Computed properties of KSrPdAg (Amm2)

KSrPdAg was derived from BaSrPdAg (Amm2) by replacing Ba by K.

We optimised the atoms and lattice with plane-wave r2SCAN in our DFT code, keeping the symmetry. For comparison we relaxed it with PBEsol (our DFT code).

Computing times, on virtual CPUs of a shared AMD EPYC server
Method | k-points | One run
r2SCAN (our DFT code) | 8×10×10 | 94 s on 1 CPU
PBEsol (our DFT code) | 8×10×10 | 74 s on 1 CPU
LAK (VASP) | 8×10×10 | not given
OFR2 (VASP) | 8×10×10 | not given
HSE06 (our DFT code) | 7×8×8 | 67 s on 6 CPUs
HSE03 (our DFT code) | 7×8×8 | 61 s on 6 CPUs
One run is the wall time to compute the 4-atom cell from scratch, at fixed geometry with those k-points, plus any analysis of its bands, orbitals and charges, which differs between methods.

The plasma energy is the unscreened one, from the bands' slopes on the Fermi surface, which was sampled on a fine grid of its own, and not on the k-mesh. It is not the plasmon's energy, which is shifted by transitions between bands. Among metals that have been measured, Drude fits to optical data mostly come within 10% of such values for simple and noble metals. They are up to about 40% lower for transition metals and their compounds, and lower still for strongly correlated ones. The mean over directions is a root mean square. The resistivity is only the part that phonons cause in a perfect, ordered crystal, by the Boltzmann equation with harmonic phonons and no thermal expansion. In tests, half of 74 compounds measured 1.1 to 2 times r2SCAN's value, or 1.2 to 2.1 times PBEsol's, in part from their defects. A quarter measured more, carbides often several times as much, and a few about a third less than was computed. The mean over directions is the inverse of the mean conductivity, and is near a polycrystal's value.

The crystal is orthorhombic (Amm2). Its primitive cell in extended XYZ format, in Å:
4
Lattice="4.4875 0 0 0 2.2012 6.11 0 -2.2012 6.11" pbc="T T T"
Sr 2.244 0 8.806
Pd 0 0 3.501
Ag 2.244 0 5.106
K 0 0 0.043

Method | Formation energy (eV/atom) | Volume per atom (Å³) | Resistivity from phonons at 300 K (mean over directions), in μΩ cm | Drude plasma energy (mean over directions), in eV
r2SCAN | −0.181 | 30.18 | 28.2 | 2.21
PBEsol | −0.112 | 29.09 | 28.9 | 2.50

It has no band gap in r2SCAN. It has none in HSE06 or HSE03 either.

At 0 K, r2SCAN finds no imaginary vibration in a supercell of 108 atoms.